Relaxed structures: Cu3PSe4

In Cu3PSe4, one Se atom in 16 (site 2 of 3) was replaced by C or Sn. All runs used one cell of 32 atoms, in which the atoms and the lattice relaxed.

Cu3PSe4 (Pmn21), relaxed in r2SCAN+D3(BJ):
{"group": "Pmn2_1", "cell": {"a": 7.621, "b": 6.623, "c": 6.341}, "sites": [["Cu", "2a", 0, 0.1538, 0.9977], ["Cu", "4b", 0.2463, 0.324, 0.4868], ["P", "2a", 0, 0.8274, 0.4965], ["Se", "2a", 0, 0.1458, 0.6213], ["Se", "2a", 0, 0.8212, 0.1397], ["Se", "4b", 0.2433, 0.6634, 0.6144]]}

C substituting for Se (site 2 of 3) in Cu3PSe4 (Pmn21), 1 in 16, relaxed in r2SCAN:
32
Lattice="0 6.6428 6.2951 0 -6.6496 6.3021 7.5066 -0.0034 6.2986" pbc="T T T"
Se 0 -0.932 2.296
P 0 1.132 3.185
Se 0 1.184 5.44
Se 1.928 -2.291 5.6
Se 3.922 1.03 5.594
Cu 0 6.08 6.108
Cu 1.306 -4.867 6.342
P 3.75 -1.139 6.331
Cu 0 -1.038 6.303
Cu 1.964 2.17 6.383
Se 3.756 -1.158 8.6
Se 3.751 5.488 8.596
Se 1.813 -4.419 8.675
Se 0 -0.928 8.689
Se 5.694 2.228 8.672
Se 1.807 2.229 8.767
Cu 3.751 -5.583 9.515
Cu 1.83 -2.177 9.534
Cu 5.688 -2.163 9.539
Cu 3.756 1.063 9.512
Cu 1.819 4.483 9.535
Cu 5.676 4.469 9.531
P 0 1.13 9.717
C 0 1.119 11.422
Se 5.579 -2.295 11.899
Se 1.873 -2.188 11.907
Se 3.584 1.026 11.892
Se 5.633 4.458 11.903
Cu 6.201 -4.87 12.641
P 3.757 -1.142 12.629
Cu 5.542 2.166 12.681
Se 5.699 2.226 15.065

C substituting for Se (site 2 of 3) in Cu3PSe4 (Pmn21), 1 in 16, relaxed in PBEsol:
32
Lattice="0 6.5736 6.252 0 -6.5761 6.2544 7.4464 -0.0012 6.2532" pbc="T T T"
Se 0 -0.957 2.269
P 0 1.116 3.165
Se 0 1.15 5.427
Se 1.881 -2.341 5.562
Se 3.885 1.054 5.551
Cu 0 6.049 6.116
Cu 0 -1.059 6.247
Cu 1.314 -4.778 6.288
P 3.707 -1.12 6.279
Cu 1.936 2.168 6.316
Se 1.816 -4.361 8.603
Se 3.728 -1.143 8.564
Se 0 -0.939 8.613
Se 5.63 2.214 8.602
Se 3.718 5.432 8.563
Se 1.809 2.211 8.676
Cu 3.721 -5.52 9.449
Cu 3.726 1.055 9.448
Cu 1.815 -2.152 9.472
Cu 5.643 -2.146 9.48
Cu 1.804 4.429 9.479
Cu 5.631 4.423 9.47
P 0 1.13 9.641
C 0 1.125 11.347
Se 5.565 -2.342 11.815
Se 1.825 -2.139 11.82
Se 3.562 1.053 11.805
Se 5.622 4.436 11.819
Cu 6.133 -4.779 12.541
P 3.739 -1.121 12.532
Cu 5.511 2.166 12.57
Se 5.638 2.21 14.929

C substituting for Se (site 2 of 3) in Cu3PSe4 (Pmn21), 1 in 16, relaxed in r2SCAN+D3(BJ):
32
Lattice="0 6.5933 6.2638 0 -6.5959 6.2663 7.4509 -0.0013 6.265" pbc="T T T"
Se 0 -0.928 2.275
P 0 1.124 3.169
Se 0 1.165 5.414
Se 1.913 -2.297 5.57
Se 3.895 1.029 5.564
Cu 0 6.043 6.084
Cu 1.302 -4.812 6.306
P 3.723 -1.13 6.299
Cu 0 -1.046 6.263
Cu 1.948 2.154 6.345
Se 1.805 -4.375 8.628
Se 3.729 -1.146 8.558
Se 0 -0.918 8.634
Se 5.646 2.22 8.626
Se 3.722 5.448 8.557
Se 1.797 2.217 8.712
Cu 3.721 -5.535 9.466
Cu 1.814 -2.155 9.491
Cu 5.649 -2.143 9.493
Cu 3.73 1.06 9.464
Cu 5.637 4.44 9.49
Cu 1.801 4.452 9.491
P 0 1.129 9.656
C 0 1.126 11.356
Se 5.538 -2.298 11.835
Se 1.847 -2.165 11.847
Se 3.556 1.027 11.829
Se 5.604 4.43 11.845
Cu 6.149 -4.814 12.571
P 3.728 -1.132 12.564
Cu 5.503 2.153 12.61
Se 5.654 2.216 14.978

Sn substituting for Se (site 2 of 3) in Cu3PSe4 (Pmn21), 1 in 16, relaxed in r2SCAN:
32
Lattice="0 6.7638 6.4804 0 -6.7529 6.4693 7.5687 0.0054 6.4748" pbc="T T T"
Se 0 -1.005 2.52
P 0 1.122 3.286
Se 3.946 0.992 5.602
Se 0 1.193 5.571
Se 1.907 -2.315 5.715
Sn 0 -5.494 5.796
Cu 0 -1.028 6.445
Cu 2.027 2.163 6.44
P 3.798 -1.155 6.491
Cu 0 5.619 6.574
Cu 2.112 -4.421 6.77
Se 3.812 -1.201 8.788
Se 0 -0.941 8.838
Se 1.838 2.275 8.836
Se 3.756 5.557 8.793
Se 1.862 -4.44 9.108
Se 5.706 2.319 9.113
Cu 3.842 -5.725 9.648
Cu 3.727 1.033 9.653
P 0 1.177 9.662
Cu 5.692 -2.282 9.804
Cu 1.847 -2.112 9.811
Cu 1.877 4.477 9.809
Cu 5.722 4.646 9.816
Se 3.623 0.997 12.076
Se 1.922 -2.27 12.2
Se 5.661 -2.31 12.19
Se 5.646 4.488 12.206
Cu 5.542 2.168 12.915
P 3.771 -1.149 12.966
Cu 5.457 -4.416 13.245
Se 5.731 2.28 15.311

Sn substituting for Se (site 2 of 3) in Cu3PSe4 (Pmn21), 1 in 16, relaxed in PBEsol:
32
Lattice="0 6.6987 6.4589 0 -6.6511 6.4094 7.5321 0.0238 6.4342" pbc="T T T"
Se 0 -1.009 2.494
P 0 1.117 3.272
Se 3.878 1.001 5.534
Se 0 1.19 5.568
Se 1.84 -2.339 5.669
Sn 0 -5.31 5.759
P 3.749 -1.14 6.442
Cu 0 -1.013 6.41
Cu 2.004 2.182 6.389
Cu 0 5.613 6.576
Cu 2.182 -4.402 6.747
Cu 5.35 2.273 6.772
Se 3.818 -1.17 8.753
Se 0 -0.94 8.779
Se 1.839 2.277 8.764
Se 3.714 5.505 8.778
Se 1.871 -4.328 9.049
Se 5.661 2.346 9.074
Cu 3.821 -5.622 9.541
Cu 3.711 1.053 9.566
P 0 1.181 9.602
Cu 5.684 -2.246 9.745
Cu 1.86 -2.026 9.748
Cu 1.848 4.429 9.77
Cu 5.672 4.649 9.773
Se 3.654 1.025 11.968
Se 5.692 -2.315 12.103
Se 1.881 -2.17 12.11
Se 5.651 4.505 12.135
Cu 5.528 2.205 12.823
P 3.784 -1.116 12.877
Se 5.693 2.301 15.198

Sn substituting for Se (site 2 of 3) in Cu3PSe4 (Pmn21), 1 in 16, relaxed in r2SCAN+D3(BJ):
32
Lattice="0 6.7246 6.4422 0 -6.7156 6.433 7.5014 0.0045 6.4376" pbc="T T T"
Se 0 -1.002 2.501
P 0 1.114 3.267
Se 0 1.19 5.541
Se 3.927 0.978 5.558
Se 1.89 -2.302 5.681
Sn 0 -5.46 5.765
Cu 0 -1.016 6.407
Cu 2.025 2.14 6.402
P 3.765 -1.151 6.451
Cu 0 5.592 6.534
Cu 2.1 -4.391 6.743
Se 3.775 -1.197 8.735
Se 3.727 5.523 8.739
Se 0 -0.934 8.782
Se 1.826 2.266 8.781
Se 1.849 -4.409 9.063
Se 5.652 2.311 9.068
Cu 3.807 -5.698 9.586
Cu 3.694 1.022 9.591
P 0 1.173 9.611
Cu 5.64 -2.27 9.748
Cu 1.823 -2.098 9.764
Cu 1.862 4.45 9.753
Cu 5.678 4.622 9.769
Se 3.575 0.982 11.996
Se 1.903 -2.271 12.134
Se 5.611 -2.298 12.118
Se 5.599 4.449 12.139
Cu 5.476 2.145 12.839
P 3.737 -1.146 12.888
Cu 5.401 -4.387 13.18
Se 5.675 2.27 15.218
